Relaxed structures: Pd

In pure Pd, one Pd atom in 27 was replaced by Al, Ag or In. All runs used one cell of 27 atoms, in which the atoms and the lattice relaxed.

Al substituting for Pd in Pd (Fm-3m), 1 in 27, relaxed in r2SCAN (VASP):
{"group": "Fm-3m", "cell": {"a": 11.716}, "sites": [["Al", "4a", 0, 0, 0], ["Pd", "24e", 0, 0, 0.3335], ["Pd", "32f", 0.1666, 0.1666, 0.3334], ["Pd", "48h", 0, 0.1646, 0.1646]]}

Ag substituting for Pd in Pd (Fm-3m), 1 in 27, relaxed in r2SCAN (VASP):
{"group": "Fm-3m", "cell": {"a": 11.754}, "sites": [["Ag", "4a", 0, 0, 0], ["Pd", "24e", 0, 0, 0.3333], ["Pd", "32f", 0.1666, 0.1666, 0.3334], ["Pd", "48h", 0, 0.167, 0.167]]}

Ag substituting for Pd in Pd (Fm-3m), 1 in 27, relaxed in PBEsol (GPAW):
{"group": "Fm-3m", "cell": {"a": 11.651}, "sites": [["Ag", "4a", 0, 0, 0], ["Pd", "24e", 0, 0, 0.3332], ["Pd", "32f", 0.1667, 0.1667, 0.3333], ["Pd", "48h", 0, 0.167, 0.167]]}

In substituting for Pd in Pd (Fm-3m), 1 in 27, relaxed in r2SCAN (VASP):
{"group": "Fm-3m", "cell": {"a": 11.774}, "sites": [["In", "4a", 0, 0, 0], ["Pd", "24e", 0, 0, 0.3336], ["Pd", "32f", 0.1667, 0.1667, 0.3333], ["Pd", "48h", 0, 0.1671, 0.1671]]}

In substituting for Pd in Pd (Fm-3m), 1 in 27, relaxed in PBEsol (GPAW):
{"group": "Fm-3m", "cell": {"a": 11.672}, "sites": [["In", "4a", 0, 0, 0], ["Pd", "24e", 0, 0, 0.3335], ["Pd", "32f", 0.1667, 0.1667, 0.3333], ["Pd", "48h", 0, 0.1672, 0.1672]]}
